Relaxed structures: AlB3N4

In AlB3N4, every N atom was replaced by P or As. Each began in the structure of AlB3N4, and the atoms and the lattice relaxed within its symmetry.

AlB3P4 (Imm2), unstable to distortion according to a learned potential, relaxed in r2SCAN+D3(BJ) (VASP):
{"group": "Imm2", "cell": {"a": 3.238, "b": 28.82, "c": 5.68}, "sites": [["Al", "4d", 0, 0.0903, 0.0874], ["B", "2a", 0, 0, 0.5465], ["B", "2b", 0, 0.5, 0.5342], ["B", "4d", 0, 0.2498, 0.6791], ["B", "4d", 0, 0.3842, 0.0436], ["P", "2a", 0, 0, 0.2102], ["P", "2b", 0, 0.5, 0.2104], ["P", "4d", 0, 0.1029, 0.6919], ["P", "4d", 0, 0.2516, 0.3467], ["P", "4d", 0, 0.3625, 0.734]]}

AlB3P4 (Imm2), unstable to distortion according to a learned potential, relaxed in rev-vdW-DF2 (VASP):
{"group": "Imm2", "cell": {"a": 3.253, "b": 28.402, "c": 5.696}, "sites": [["Al", "4d", 0, 0.0911, 0.9126], ["B", "2a", 0, 0, 0.4448], ["B", "2b", 0, 0.5, 0.4568], ["B", "4d", 0, 0.2501, 0.3247], ["B", "4d", 0, 0.3825, 0.9593], ["P", "2a", 0, 0, 0.7809], ["P", "2b", 0, 0.5, 0.7808], ["P", "4d", 0, 0.103, 0.3122], ["P", "4d", 0, 0.2524, 0.6572], ["P", "4d", 0, 0.3593, 0.269]]}

AlB3As4 (Imm2), unstable to distortion according to a learned potential, relaxed in r2SCAN+D3(BJ) (VASP):
{"group": "Imm2", "cell": {"a": 3.509, "b": 24.658, "c": 5.812}, "sites": [["Al", "4d", 0, 0.1015, 0.9015], ["As", "2a", 0, 0, 0.7431], ["As", "2b", 0, 0.5, 0.74], ["As", "4d", 0, 0.1084, 0.3118], ["As", "4d", 0, 0.2704, 0.7643], ["As", "4d", 0, 0.3447, 0.2505], ["B", "2a", 0, 0, 0.3998], ["B", "2b", 0, 0.5, 0.4126], ["B", "4d", 0, 0.2678, 0.3955], ["B", "4d", 0, 0.3484, 0.8952]]}

AlB3As4 (Imm2), unstable to distortion according to a learned potential, relaxed in rev-vdW-DF2 (VASP):
{"group": "Imm2", "cell": {"a": 3.54, "b": 24.866, "c": 5.852}, "sites": [["Al", "4d", 0, 0.399, 0.9026], ["As", "2a", 0, 0, 0.7377], ["As", "2b", 0, 0.5, 0.741], ["As", "4d", 0, 0.1556, 0.2509], ["As", "4d", 0, 0.2294, 0.7641], ["As", "4d", 0, 0.3923, 0.3153], ["B", "2a", 0, 0, 0.4091], ["B", "2b", 0, 0.5, 0.3974], ["B", "4d", 0, 0.1515, 0.8953], ["B", "4d", 0, 0.2324, 0.3957]]}
